Trigonal Ga3LuO6 from first principles

Ga3LuO6 was derived from Ga3AlO6 (R3; itself made from Ga2O3 by substitution) by replacing Al by Lu.

Method
VASP relaxed the cell in PBE, with PBE PAW potentials (O, Ga_d, Lu_3), a 520 eV cutoff, Gaussian smearing of 0.02 eV. That geometry also served for the hybrid PBE0@PBE (GPAW) and r2SCAN (VASP). A copy was also relaxed with the machine-learned potential MACE-MPA-0.

Computing times, on virtual CPUs of a shared server
Method | k-points | One run
PBE (VASP) | 7×7×7 | not given
r2SCAN (VASP) | 7×7×7 | not given
PBE0@PBE (GPAW) | 4×4×4 | 4.5 min on 4 CPUs
MACE-MPA-0 | n/a | under 1 s on 1 CPU
One run is the wall time to compute the 10-atom cell from scratch, at fixed geometry with those k-points, plus any analysis of its bands, orbitals and charges, which differs between methods.

PBE (VASP): With the Lu_3 pseudopotential, Lu's bonds to O and F come out up to about 1% shorter than in all-electron runs with the same functional, and volumes up to 4% smaller.

Structure
{"space_group": "R3 (No. 146, hexagonal axes)", "abc_angstrom": [5.211, 5.211, 13.948], "angles": [90, 90, 120], "sites": [["O", "9b", 0.36, 0.2982, 0.0851], ["O", "9b", 0.0058, 0.3149, 0.2471], ["Lu", "3a", 0, 0, 0.3629], ["Ga", "3a", 0, 0, 0.8523], ["Ga", "3a", 0, 0, 0.6417], ["Ga", "3a", 0, 0, 0.1467]]}

Lu has 6 O at 2.14 to 2.29 Å; Ga has 6 O at 1.94 to 2.16 Å.

Stability
At 0 K, MACE-MPA-0 finds no imaginary vibration in a supercell of 80 atoms.

Properties
Property | Method and value
Band gap (eV) | PBE gives 2.67, PBE0@PBE gives 5.11, r2SCAN gives 3.33
Formation energy (eV/atom) | PBE gives −2.243, MACE-MPA-0 gives −2.410
Volume per atom (Å³) | PBE gives 10.93, MACE-MPA-0 gives 10.84
Bulk modulus (GPa) | MACE-MPA-0 gives 175
Harmonic-mean electron mass (m_e) | PBE gives 0.265

In PBE the gap is indirect; the valence edge is mainly O p; the conduction edge is mainly Ga s and O s.